Relaxed structures: TaMo3S6Se2

Biaxial strain was applied to TaMo3S6Se2 in the (001) plane. Positive strain is tensile. Indices refer to the conventional cell of the ordered crystal (Pm). The atoms and the rest of the lattice relaxed, so that the only stress is the imposed one.

TaMo3S6Se2 (Pm), -2% biaxial strain in the (001) plane, relaxed in PBE+D3(BJ):
{"group": "Pm", "cell": {"a": 5.469, "b": 3.158, "c": 12.239, "beta": 90.12}, "sites": [["Mo", "1a", 0.3326, 0, 0.2517], ["Mo", "1b", 0.1668, 0.5, 0.7527], ["Mo", "1b", 0.8378, 0.5, 0.2521], ["S", "1a", 0.3271, 0, 0.8826], ["S", "1a", 0.3275, 0, 0.624], ["S", "1a", 0.6681, 0, 0.3776], ["S", "1b", 0.1676, 0.5, 0.1242], ["S", "1b", 0.1702, 0.5, 0.3801], ["S", "1b", 0.8367, 0.5, 0.882], ["Se", "1a", 0.6683, 0, 0.1108], ["Se", "1b", 0.8342, 0.5, 0.6087], ["Ta", "1a", 0.6631, 0, 0.7537]]}

TaMo3S6Se2 (Pm), -1% biaxial strain in the (001) plane, relaxed in PBE+D3(BJ):
{"group": "Pm", "cell": {"a": 5.524, "b": 3.19, "c": 12.193, "beta": 90.1}, "sites": [["Mo", "1a", 0.3328, 0, 0.2518], ["Mo", "1b", 0.1672, 0.5, 0.7527], ["Mo", "1b", 0.8385, 0.5, 0.2522], ["S", "1a", 0.3264, 0, 0.8823], ["S", "1a", 0.327, 0, 0.6242], ["S", "1a", 0.6685, 0, 0.3771], ["S", "1b", 0.1681, 0.5, 0.1247], ["S", "1b", 0.1705, 0.5, 0.3798], ["S", "1b", 0.8364, 0.5, 0.8811], ["Se", "1a", 0.6688, 0, 0.1113], ["Se", "1b", 0.8341, 0.5, 0.6094], ["Ta", "1a", 0.6617, 0, 0.7536]]}

TaMo3S6Se2 (Pm), +1% biaxial strain in the (001) plane, relaxed in PBE+D3(BJ):
{"group": "Pm", "cell": {"a": 5.636, "b": 3.254, "c": 12.116, "beta": 90.09}, "sites": [["Mo", "1a", 0.3321, 0, 0.2519], ["Mo", "1b", 0.168, 0.5, 0.7527], ["Mo", "1b", 0.8388, 0.5, 0.2523], ["S", "1a", 0.3263, 0, 0.8813], ["S", "1a", 0.3272, 0, 0.6251], ["S", "1a", 0.6682, 0, 0.376], ["S", "1b", 0.168, 0.5, 0.1257], ["S", "1b", 0.1703, 0.5, 0.379], ["S", "1b", 0.8366, 0.5, 0.8794], ["Se", "1a", 0.6687, 0, 0.1124], ["Se", "1b", 0.8347, 0.5, 0.6106], ["Ta", "1a", 0.6612, 0, 0.7535]]}

TaMo3S6Se2 (Pm), +2% biaxial strain in the (001) plane, relaxed in PBE+D3(BJ):
{"group": "Pm", "cell": {"a": 5.692, "b": 3.286, "c": 12.081, "beta": 90.09}, "sites": [["Mo", "1a", 0.3318, 0, 0.2519], ["Mo", "1b", 0.1681, 0.5, 0.7527], ["Mo", "1b", 0.839, 0.5, 0.2523], ["S", "1a", 0.3262, 0, 0.8807], ["S", "1a", 0.3272, 0, 0.6257], ["S", "1a", 0.6682, 0, 0.3755], ["S", "1b", 0.1679, 0.5, 0.1261], ["S", "1b", 0.1702, 0.5, 0.3787], ["S", "1b", 0.8366, 0.5, 0.8786], ["Se", "1a", 0.6686, 0, 0.113], ["Se", "1b", 0.8348, 0.5, 0.6112], ["Ta", "1a", 0.6613, 0, 0.7535]]}

TaMo3S6Se2 (Pm), +2% biaxial strain in the (001) plane, other dimensions held, relaxed in PBE+D3(BJ):
{"group": "Pm", "cell": {"a": 5.692, "b": 3.286, "c": 12.15, "beta": 90.09}, "sites": [["Mo", "1a", 0.3319, 0, 0.2519], ["Mo", "1b", 0.168, 0.5, 0.7527], ["Mo", "1b", 0.8391, 0.5, 0.2522], ["S", "1a", 0.3261, 0, 0.8801], ["S", "1a", 0.3271, 0, 0.6264], ["S", "1a", 0.6683, 0, 0.3748], ["S", "1b", 0.168, 0.5, 0.1268], ["S", "1b", 0.1703, 0.5, 0.378], ["S", "1b", 0.8365, 0.5, 0.8781], ["Se", "1a", 0.6687, 0, 0.1136], ["Se", "1b", 0.8347, 0.5, 0.6118], ["Ta", "1a", 0.6613, 0, 0.7536]]}
